Relaxed structures: Zn2GeSiN4

In Zn2GeSiN4, every Zn atom was replaced by Mg or Cd. Each began in the structure of Zn2GeSiN4, and the atoms and the lattice relaxed within its symmetry.

Zn2GeSiN4 (I-4), relaxed in GAM (VASP):
{"group": "I-4", "cell": {"a": 4.581, "c": 8.598}, "sites": [["Ge", "2b", 0, 0, 0.5], ["N", "8g", 0.1992, 0.2619, 0.3697], ["Si", "2c", 0, 0.5, 0.25], ["Zn", "2a", 0, 0, 0], ["Zn", "2d", 0, 0.5, 0.75]]}

Zn2GeSiN4 (I-4), relaxed in r2SCAN+D3(BJ)-ATM (our DFT code):
{"group": "I-4", "cell": {"a": 4.486, "c": 8.496}, "sites": [["Ge", "2b", 0, 0, 0.5], ["N", "8g", 0.2062, 0.2607, 0.3701], ["Si", "2c", 0, 0.5, 0.25], ["Zn", "2a", 0, 0, 0], ["Zn", "2d", 0, 0.5, 0.75]]}

Zn2GeSiN4 (I-4), relaxed in LDA (CP2K):
{"group": "I-4", "cell": {"a": 4.444, "c": 8.464}, "sites": [["Ge", "2b", 0, 0, 0.5], ["N", "8g", 0.2068, 0.2594, 0.3706], ["Si", "2c", 0, 0.5, 0.25], ["Zn", "2a", 0, 0, 0], ["Zn", "2d", 0, 0.5, 0.75]]}

Mg2GeSiN4 (I-4), relaxed in GAM (VASP):
{"group": "I-4", "cell": {"a": 4.654, "c": 8.387}, "sites": [["Ge", "2b", 0, 0, 0.5], ["Mg", "2a", 0, 0, 0], ["Mg", "2d", 0, 0.5, 0.75], ["N", "8g", 0.1987, 0.2619, 0.3695], ["Si", "2c", 0, 0.5, 0.25]]}

Mg2GeSiN4 (I-4), relaxed in r2SCAN+D3(BJ)-ATM (our DFT code):
{"group": "I-4", "cell": {"a": 4.628, "c": 8.247}, "sites": [["Ge", "2b", 0, 0, 0.5], ["Mg", "2a", 0, 0, 0], ["Mg", "2d", 0, 0.5, 0.75], ["N", "8g", 0.2, 0.2606, 0.3699], ["Si", "2c", 0, 0.5, 0.25]]}

Mg2GeSiN4 (I-4), relaxed in LDA (CP2K):
{"group": "I-4", "cell": {"a": 4.62, "c": 8.201}, "sites": [["Ge", "2b", 0, 0, 0.5], ["Mg", "2a", 0, 0, 0], ["Mg", "2d", 0, 0.5, 0.75], ["N", "8g", 0.1971, 0.2593, 0.3704], ["Si", "2c", 0, 0.5, 0.25]]}

Cd2GeSiN4 (I-4), relaxed in GAM (VASP):
{"group": "I-4", "cell": {"a": 4.947, "c": 8.49}, "sites": [["Cd", "2a", 0, 0, 0], ["Cd", "2d", 0, 0.5, 0.75], ["Ge", "2b", 0, 0, 0.5], ["N", "8g", 0.1635, 0.2607, 0.3697], ["Si", "2c", 0, 0.5, 0.25]]}

Cd2GeSiN4 (I-4), relaxed in r2SCAN+D3(BJ)-ATM (our DFT code):
{"group": "I-4", "cell": {"a": 4.851, "c": 8.359}, "sites": [["Cd", "2a", 0, 0, 0], ["Cd", "2d", 0, 0.5, 0.75], ["Ge", "2b", 0, 0, 0.5], ["N", "8g", 0.17, 0.2593, 0.3701], ["Si", "2c", 0, 0.5, 0.25]]}

Cd2GeSiN4 (I-4), relaxed in LDA (CP2K):
{"group": "I-4", "cell": {"a": 4.79, "c": 8.391}, "sites": [["Cd", "2a", 0, 0, 0], ["Cd", "2d", 0, 0.5, 0.75], ["Ge", "2b", 0, 0, 0.5], ["N", "8g", 0.1707, 0.2583, 0.3706], ["Si", "2c", 0, 0.5, 0.25]]}

Cd2GeSiN4 (I-4), held on the lattice of Zn2GeSiN4, relaxed in r2SCAN (our DFT code):
{"group": "I-4", "cell": {"a": 4.496, "c": 8.515}, "sites": [["Cd", "2a", 0, 0, 0], ["Cd", "2d", 0, 0.5, 0.75], ["Ge", "2b", 0, 0, 0.5], ["N", "8g", 0.1746, 0.2588, 0.3702], ["Si", "2c", 0, 0.5, 0.25]]}

Cd2GeSiN4 (I-4), held on the lattice of Zn2GeSiN4, relaxed in PBEsol (our DFT code):
{"group": "I-4", "cell": {"a": 4.484, "c": 8.542}, "sites": [["Cd", "2a", 0, 0, 0], ["Cd", "2d", 0, 0.5, 0.75], ["Ge", "2b", 0, 0, 0.5], ["N", "8g", 0.1777, 0.2588, 0.3702], ["Si", "2c", 0, 0.5, 0.25]]}

Cd2GeSiN4 (I-4), held on the lattice of Zn2GeSiN4, relaxed in GAM (VASP):
{"group": "I-4", "cell": {"a": 4.581, "c": 8.598}, "sites": [["Cd", "2a", 0, 0, 0], ["Cd", "2d", 0, 0.5, 0.75], ["Ge", "2b", 0, 0, 0.5], ["N", "8g", 0.1688, 0.2595, 0.37], ["Si", "2c", 0, 0.5, 0.25]]}

Cd2GeSiN4 (I-4), held on the lattice of Zn2GeSiN4, relaxed in r2SCAN+D3(BJ)-ATM (our DFT code):
{"group": "I-4", "cell": {"a": 4.486, "c": 8.496}, "sites": [["Cd", "2a", 0, 0, 0], ["Cd", "2d", 0, 0.5, 0.75], ["Ge", "2b", 0, 0, 0.5], ["N", "8g", 0.1748, 0.2588, 0.3702], ["Si", "2c", 0, 0.5, 0.25]]}

Cd2GeSiN4 (I-4), held on the lattice of Zn2GeSiN4, relaxed in LDA (CP2K):
{"group": "I-4", "cell": {"a": 4.444, "c": 8.464}, "sites": [["Cd", "2a", 0, 0, 0], ["Cd", "2d", 0, 0.5, 0.75], ["Ge", "2b", 0, 0, 0.5], ["N", "8g", 0.1744, 0.2577, 0.3709], ["Si", "2c", 0, 0.5, 0.25]]}
